Relaxed structures: CdZn3S3Se

One point defect at a time was put into CdZn3S3Se: Se vacancy; O interstitial. The perfect cell has 32 atoms. Its lattice was held, and the atoms relaxed.

CdZn3S3Se (P3m1), relaxed in r2SCAN (VASP):
{"group": "P3m1", "cell": {"a": 3.917, "c": 13.063}, "sites": [["Cd", "1b", "1/3", "2/3", 0.2634], ["S", "1a", 0, 0, 0.6914], ["S", "1b", "1/3", "2/3", 0.4569], ["S", "1c", "2/3", "1/3", 0.9268], ["Se", "1a", 0, 0, 0.1688], ["Zn", "1a", 0, 0, 0.5129], ["Zn", "1a", 0, 0, 0.982], ["Zn", "1c", "2/3", "1/3", 0.7478]]}

CdZn3S3Se (P3m1), relaxed in PBEsol (Quantum ESPRESSO):
{"group": "P3m1", "cell": {"a": 3.883, "c": 12.954}, "sites": [["Cd", "1c", "2/3", "1/3", 0.7359], ["S", "1a", 0, 0, 0.3086], ["S", "1b", "1/3", "2/3", 0.0731], ["S", "1c", "2/3", "1/3", 0.5432], ["Se", "1a", 0, 0, 0.831], ["Zn", "1a", 0, 0, 0.0181], ["Zn", "1a", 0, 0, 0.4876], ["Zn", "1b", "1/3", "2/3", 0.2524]]}

A neutral Se vacancy in CdZn3S3Se (P3m1), 32-atom cell, relaxed in r2SCAN (VASP):
{"group": "P3m1", "cell": {"a": 7.834, "c": 13.063}, "sites": [["Cd", "1c", "2/3", "1/3", 0.2577], ["Cd", "3d", 0.1272, 0.2544, 0.2548], ["S", "1a", 0, 0, 0.699], ["S", "1b", "1/3", "2/3", 0.9294], ["S", "1c", "2/3", "1/3", 0.4547], ["S", "3d", 0.0008, 0.5004, 0.6907], ["S", "3d", 0.1647, 0.3293, 0.4551], ["S", "3d", 0.3386, 0.1693, 0.9314], ["Se", "3d", 0.0179, 0.5089, 0.1799], ["Zn", "1a", 0, 0, 0.5165], ["Zn", "1a", 0, 0, 0.9405], ["Zn", "1b", "1/3", "2/3", 0.7491], ["Zn", "3d", 0.0018, 0.5009, 0.5077], ["Zn", "3d", 0.006, 0.503, 0.9941], ["Zn", "3d", 0.341, 0.1705, 0.7477]]}

A neutral Se vacancy in CdZn3S3Se (P3m1), 32-atom cell, relaxed in PBEsol (Quantum ESPRESSO):
{"group": "P3m1", "cell": {"a": 7.766, "c": 12.954}, "sites": [["Cd", "1a", 0, 0, 0.256], ["Cd", "3d", 0.0802, 0.5401, 0.2555], ["S", "1a", 0, 0, 0.4531], ["S", "1b", "1/3", "2/3", 0.6991], ["S", "1c", "2/3", "1/3", 0.9291], ["S", "3d", 0.0043, 0.5022, 0.4546], ["S", "3d", 0.1635, 0.327, 0.9318], ["S", "3d", 0.334, 0.167, 0.6902], ["Se", "3d", 0.3539, 0.1769, 0.1806], ["Zn", "1b", "1/3", "2/3", 0.5168], ["Zn", "1b", "1/3", "2/3", 0.9419], ["Zn", "1c", "2/3", "1/3", 0.7484], ["Zn", "3d", 0.1632, 0.3264, 0.7481], ["Zn", "3d", 0.3342, 0.1671, 0.5071], ["Zn", "3d", 0.3395, 0.1698, 0.9942]]}

A neutral O interstitial in CdZn3S3Se (P3m1), 32-atom cell, relaxed in r2SCAN (VASP):
33
Lattice="7.8339 0 0 -3.917 6.7844 0 0 0 13.0628" pbc="T T T"
Se 2.145 3.189 2.245
Se -1.858 3.435 2.204
Se 0.088 6.405 2.187
Se 7.726 0.006 2.283
Cd 4.209 1.912 3.197
Cd 0.079 2.293 3.49
Cd -2.041 5.697 3.48
Cd 2.087 5.364 3.614
O 3.113 3.401 5.619
S 4.17 2.191 5.739
S 0.005 2.303 6.015
S -2.111 5.67 6.014
S 1.74 5.949 6.039
Zn -1.908 3.4 6.734
Zn 7.714 0.047 6.77
Zn 3.651 0.121 6.763
Zn 1.659 3.739 6.829
S 7.735 0.04 9.093
S 3.794 0.052 9.084
S 1.895 3.437 9.087
S 5.799 3.423 9.057
Zn 1.844 1.165 9.838
Zn 5.768 1.166 9.817
Zn -0.074 4.558 9.801
Zn 3.854 4.566 9.818
S -0.026 4.502 12.113
S 1.899 1.127 12.169
S 5.81 1.13 12.151
S 3.88 4.531 12.151
Zn 5.848 3.399 12.847
Zn 1.924 3.399 12.892
Zn -0.061 6.756 12.85
Zn 3.857 6.784 12.896

A neutral O interstitial in CdZn3S3Se (P3m1), 32-atom cell, relaxed in PBEsol (Quantum ESPRESSO):
33
Lattice="7.7656 0 0 -3.8828 6.7252 0 0 0 12.9535" pbc="T T T"
Se 2.162 3.078 2.229
Se -1.9 3.447 2.199
Se 0.14 6.237 2.164
Se 7.607 0.042 2.278
Cd 4.23 1.788 3.165
Cd -2.031 5.732 3.439
Cd 0.044 2.336 3.453
Cd 2.149 5.215 3.624
O 3.067 3.394 5.532
S 4.125 2.18 5.665
S -2.11 5.634 5.95
S 0.001 2.305 5.956
S 1.72 5.918 5.985
Zn 3.596 0.133 6.7
Zn 7.643 0.075 6.708
Zn -1.902 3.385 6.668
Zn 1.64 3.726 6.783
S 3.769 0.054 9.005
S 7.674 0.053 9.018
S 1.881 3.41 9.02
S 5.742 3.402 8.978
Zn 5.726 1.165 9.734
Zn -0.08 4.52 9.715
Zn 3.819 4.542 9.74
Zn 1.842 1.156 9.762
S -0.026 4.458 12.015
S 1.882 1.111 12.078
S 5.761 1.118 12.054
S 3.844 4.488 12.058
Zn 5.799 3.362 12.743
Zn -0.06 6.699 12.749
Zn 1.903 3.364 12.791
Zn 3.823 6.716 12.797
